Magnetic moments of CaNi2SiO6 (Cc)

The starting structure is that of CaAl2SiO6 (Cc), with Al replaced by Ni.

Method
VASP relaxed the atoms and the lattice in PBE+U, with PBE PAW potentials (O, Si, Ca_pv, Ni_pv), a 520 eV cutoff, Gaussian smearing of 0.05 eV, U = 6.2 eV on Ni d and 4×4×5 k-points along the computed cell's own vectors. r2SCAN was run once at that geometry, with no U, from the same starting spins. The spins are collinear and spin–orbit coupling is left out, so no moment has an orbital part. An atom's moment is the part within a sphere round it, so the atoms' moments needn't add up to the cell's. In a test, such moments on V to Ni lay typically 0.2 to 0.4 μB from measured ordered moments. In a test, a search of spin orders like the one below ended with antiparallel spins for three in four known antiferromagnets, and with parallel ones for seven in eight ferromagnets.

Computing times, on virtual CPUs of a shared Intel Xeon server
Method | k-points | Work | Runs | Total CPU time
PBE+U (VASP) | 4×4×5 | 1 cell of 20 atoms, relaxed | 20 | 13 h
r2SCAN (VASP) | 4×4×5 | 1 cell of 20 atoms, fixed geometry | 1 | 83 min
A total includes any relaxation, mostly from another method's geometry, and further runs for band edges, spin states, other properties or references, whose cells and meshes can differ.

The PBE+U formation energy is against the pure elements, each relaxed by the same method but with no U on Ni. It includes the fitted corrections of Wang et al. (2021) that the Materials Project uses: −0.687 eV for each O and −2.541 eV for each Ni. In a test on known compounds, such values lay typically 0.05 eV per atom from measured enthalpies, and over 0.18 in one case of ten. It doesn't show whether the crystal is stable against other compounds.

Results
Net spin moment of the 20-atom cell: PBE+U gives 0.00 μB, r2SCAN gives 0.00 μB
Formation energy: PBE+U gives −2.097 eV/atom
Volume: PBE+U gives 11.38 Å³ per atom

In PBE+U the state given has antiparallel spins that cancel, and a gap at the computed k-points. Its spins started with sizes of 1 μB on Ni. The crystal was first relaxed from a start with parallel spins, and two other patterns of signs were then tried at that geometry. The lower lay 17 meV per atom of Ni below the first state, so it was relaxed in its turn and is the one given. The first had parallel spins, with a net moment of 8.00 μB for this cell. An order that wasn't tried may lie lower. The relaxation kept the symmetry of the atoms and their starting spins. Any distortions of under 0.02 Å were then averaged out.

Structure
The crystal is monoclinic (Cc). Its 20-atom cell in extended XYZ format, in Å:
20
Lattice="5.0573 -4.4415 -0.0401 5.0573 4.4415 -0.0401 -1.5662 0 5.0778" pbc="T T T"
O 0.746 -0.687 0.645
O 3.196 -2.46 1.679
O 2.258 -0.181 4.899
O 8.357 -0.88 1.844
O 6.125 -2.258 0.985
O 5.859 -0.091 2.553
O 7.574 0.88 4.383
O 5.342 2.258 3.524
O 6.643 0.091 0.014
O -0.037 0.687 3.184
O 2.413 2.46 4.218
O 3.041 0.181 2.36
Si 6.78 -0.856 1.397
Si 5.996 0.856 3.936
Ca 4.586 1.665 1.233
Ca 3.803 -1.665 3.772
Ni 2.586 -0.919 0.903
Ni 1.803 0.919 3.442
Ni 4.599 -3.678 1.233
Ni 3.815 3.678 3.772

Spin moments in μB, in the same order of atoms:
PBE+U: 0.13 0.05 0.09 0.07 0.03 0.00 −0.07 −0.03 0.00 −0.13 −0.05 −0.09 0.00 0.00 0.00 0.00 1.97 −1.97 1.38 −1.38
r2SCAN: 0.15 0.16 0.08 0.06 0.04 0.00 −0.06 −0.04 0.00 −0.15 −0.16 −0.08 0.01 −0.01 0.00 0.00 1.72 −1.72 1.09 −1.09